Relaxed structures: V2CoIrSi2

A uniaxial stress strained V2CoIrSi2 along [110]. Positive strain is tensile. Indices refer to the conventional cell of the ordered crystal (P-4m2). On the cubic axes of the simpler crystal in which Ir and Co aren't told apart, [110] is of the type <100>. The atoms and the rest of the lattice relaxed, so that the only stress is the imposed one.

V2CoIrSi2 (P-4m2), relaxed in PBEsol (GPAW):
{"group": "P-4m2", "cell": {"a": 3.899, "c": 11.218}, "sites": [["Co", "2g", 0, 0.5, 0.1175], ["Ir", "2g", 0, 0.5, 0.6322], ["Si", "1a", 0, 0, 0], ["Si", "1d", 0, 0, 0.5], ["Si", "2f", 0.5, 0.5, 0.2366], ["V", "1b", 0.5, 0.5, 0], ["V", "1c", 0.5, 0.5, 0.5], ["V", "2e", 0, 0, 0.2337]]}

V2CoIrSi2 (P-4m2), -2% uniaxial strain along [110], relaxed in HSE06 (VASP):
{"group": "C222", "cell": {"a": 5.395, "b": 5.536, "c": 11.235}, "sites": [["Co", "4k", 0.25, 0.25, 0.6171], ["Ir", "4k", 0.25, 0.25, 0.1327], ["Si", "2a", 0, 0, 0], ["Si", "2d", 0, 0, 0.5], ["Si", "4j", 0, 0.5, 0.2642], ["V", "2b", 0, 0.5, 0], ["V", "2c", 0, 0.5, 0.5], ["V", "4i", 0, 0, 0.2673]]}

V2CoIrSi2 (P-4m2), -2% uniaxial strain along [110], relaxed in PBEsol (GPAW):
{"group": "C222", "cell": {"a": 5.403, "b": 5.546, "c": 11.302}, "sites": [["Co", "4k", 0.25, 0.25, 0.6173], ["Ir", "4k", 0.25, 0.25, 0.1325], ["Si", "2a", 0, 0, 0], ["Si", "2d", 0, 0, 0.5], ["Si", "4j", 0, 0.5, 0.264], ["V", "2b", 0, 0.5, 0], ["V", "2c", 0, 0.5, 0.5], ["V", "4i", 0, 0, 0.2668]]}

V2CoIrSi2 (P-4m2), -2% uniaxial strain along [110], relaxed in r2SCAN (VASP):
{"group": "C222", "cell": {"a": 5.419, "b": 5.563, "c": 11.313}, "sites": [["Co", "4k", 0.25, 0.25, 0.6172], ["Ir", "4k", 0.25, 0.25, 0.1326], ["Si", "2a", 0, 0, 0], ["Si", "2d", 0, 0, 0.5], ["Si", "4j", 0, 0.5, 0.264], ["V", "2b", 0, 0.5, 0], ["V", "2c", 0, 0.5, 0.5], ["V", "4i", 0, 0, 0.2671]]}

V2CoIrSi2 (P-4m2), -1% uniaxial strain along [110], relaxed in HSE06 (VASP):
{"group": "C222", "cell": {"a": 5.45, "b": 5.52, "c": 11.196}, "sites": [["Co", "4k", 0.25, 0.25, 0.6173], ["Ir", "4k", 0.25, 0.25, 0.1325], ["Si", "2a", 0, 0, 0], ["Si", "2d", 0, 0, 0.5], ["Si", "4j", 0, 0.5, 0.2639], ["V", "2b", 0, 0.5, 0], ["V", "2c", 0, 0.5, 0.5], ["V", "4i", 0, 0, 0.2671]]}

V2CoIrSi2 (P-4m2), -1% uniaxial strain along [110], relaxed in PBEsol (GPAW):
{"group": "C222", "cell": {"a": 5.458, "b": 5.53, "c": 11.259}, "sites": [["Co", "4k", 0.25, 0.25, 0.6174], ["Ir", "4k", 0.25, 0.25, 0.1324], ["Si", "2a", 0, 0, 0], ["Si", "2d", 0, 0, 0.5], ["Si", "4j", 0, 0.5, 0.2637], ["V", "2b", 0, 0.5, 0], ["V", "2c", 0, 0.5, 0.5], ["V", "4i", 0, 0, 0.2665]]}

V2CoIrSi2 (P-4m2), -1% uniaxial strain along [110], relaxed in r2SCAN (VASP):
{"group": "C222", "cell": {"a": 5.474, "b": 5.546, "c": 11.274}, "sites": [["Co", "4k", 0.25, 0.25, 0.6173], ["Ir", "4k", 0.25, 0.25, 0.1324], ["Si", "2a", 0, 0, 0], ["Si", "2d", 0, 0, 0.5], ["Si", "4j", 0, 0.5, 0.2637], ["V", "2b", 0, 0.5, 0], ["V", "2c", 0, 0.5, 0.5], ["V", "4i", 0, 0, 0.2669]]}

V2CoIrSi2 (P-4m2), +1% uniaxial strain along [110], relaxed in HSE06 (VASP):
{"group": "C222", "cell": {"a": 5.489, "b": 5.56, "c": 11.118}, "sites": [["Co", "4k", 0.25, 0.25, 0.8825], ["Ir", "4k", 0.25, 0.25, 0.3677], ["Si", "2a", 0, 0, 0], ["Si", "2d", 0, 0, 0.5], ["Si", "4j", 0, 0.5, 0.2366], ["V", "2b", 0, 0.5, 0], ["V", "2c", 0, 0.5, 0.5], ["V", "4i", 0, 0, 0.2333]]}

V2CoIrSi2 (P-4m2), +1% uniaxial strain along [110], relaxed in PBEsol (GPAW):
{"group": "C222", "cell": {"a": 5.498, "b": 5.569, "c": 11.178}, "sites": [["Co", "4k", 0.25, 0.25, 0.8824], ["Ir", "4k", 0.25, 0.25, 0.3679], ["Si", "2a", 0, 0, 0], ["Si", "2d", 0, 0, 0.5], ["Si", "4j", 0, 0.5, 0.2369], ["V", "2b", 0, 0.5, 0], ["V", "2c", 0, 0.5, 0.5], ["V", "4i", 0, 0, 0.2339]]}

V2CoIrSi2 (P-4m2), +1% uniaxial strain along [110], relaxed in r2SCAN (VASP):
{"group": "C222", "cell": {"a": 5.513, "b": 5.585, "c": 11.196}, "sites": [["Co", "4k", 0.25, 0.25, 0.8824], ["Ir", "4k", 0.25, 0.25, 0.3678], ["Si", "2a", 0, 0, 0], ["Si", "2d", 0, 0, 0.5], ["Si", "4j", 0, 0.5, 0.2369], ["V", "2b", 0, 0.5, 0], ["V", "2c", 0, 0.5, 0.5], ["V", "4i", 0, 0, 0.2335]]}

V2CoIrSi2 (P-4m2), +2% uniaxial strain along [110], relaxed in HSE06 (VASP):
{"group": "C222", "cell": {"a": 5.474, "b": 5.615, "c": 11.08}, "sites": [["Co", "4k", 0.25, 0.25, 0.8824], ["Ir", "4k", 0.25, 0.25, 0.3678], ["Si", "2a", 0, 0, 0], ["Si", "2d", 0, 0, 0.5], ["Si", "4j", 0, 0.5, 0.2369], ["V", "2b", 0, 0.5, 0], ["V", "2c", 0, 0.5, 0.5], ["V", "4i", 0, 0, 0.2336]]}

V2CoIrSi2 (P-4m2), +2% uniaxial strain along [110], relaxed in PBEsol (GPAW):
{"group": "C222", "cell": {"a": 5.482, "b": 5.624, "c": 11.138}, "sites": [["Co", "4k", 0.25, 0.25, 0.8822], ["Ir", "4k", 0.25, 0.25, 0.368], ["Si", "2a", 0, 0, 0], ["Si", "2d", 0, 0, 0.5], ["Si", "4j", 0, 0.5, 0.2372], ["V", "2b", 0, 0.5, 0], ["V", "2c", 0, 0.5, 0.5], ["V", "4i", 0, 0, 0.2341]]}

V2CoIrSi2 (P-4m2), +2% uniaxial strain along [110], relaxed in r2SCAN (VASP):
{"group": "C222", "cell": {"a": 5.498, "b": 5.64, "c": 11.158}, "sites": [["Co", "4k", 0.25, 0.25, 0.8823], ["Ir", "4k", 0.25, 0.25, 0.3679], ["Si", "2a", 0, 0, 0], ["Si", "2d", 0, 0, 0.5], ["Si", "4j", 0, 0.5, 0.2372], ["V", "2b", 0, 0.5, 0], ["V", "2c", 0, 0.5, 0.5], ["V", "4i", 0, 0, 0.2337]]}

V2CoIrSi2 (P-4m2), +2% uniaxial strain along [110], other dimensions held, relaxed in HSE06 (VASP):
{"group": "C222", "cell": {"a": 5.505, "b": 5.615, "c": 11.155}, "sites": [["Co", "4k", 0.25, 0.25, 0.8823], ["Ir", "4k", 0.25, 0.25, 0.3679], ["Si", "2a", 0, 0, 0], ["Si", "2d", 0, 0, 0.5], ["Si", "4j", 0, 0.5, 0.237], ["V", "2b", 0, 0.5, 0], ["V", "2c", 0, 0.5, 0.5], ["V", "4i", 0, 0, 0.2337]]}

V2CoIrSi2 (P-4m2), +2% uniaxial strain along [110], other dimensions held, relaxed in PBEsol (GPAW):
{"group": "C222", "cell": {"a": 5.514, "b": 5.624, "c": 11.219}, "sites": [["Co", "4k", 0.25, 0.25, 0.8822], ["Ir", "4k", 0.25, 0.25, 0.3681], ["Si", "2a", 0, 0, 0], ["Si", "2d", 0, 0, 0.5], ["Si", "4j", 0, 0.5, 0.2372], ["V", "2b", 0, 0.5, 0], ["V", "2c", 0, 0.5, 0.5], ["V", "4i", 0, 0, 0.2342]]}

V2CoIrSi2 (P-4m2), +2% uniaxial strain along [110], other dimensions held, relaxed in r2SCAN (VASP):
{"group": "C222", "cell": {"a": 5.529, "b": 5.64, "c": 11.236}, "sites": [["Co", "4k", 0.25, 0.25, 0.8823], ["Ir", "4k", 0.25, 0.25, 0.368], ["Si", "2a", 0, 0, 0], ["Si", "2d", 0, 0, 0.5], ["Si", "4j", 0, 0.5, 0.2373], ["V", "2b", 0, 0.5, 0], ["V", "2c", 0, 0.5, 0.5], ["V", "4i", 0, 0, 0.2339]]}
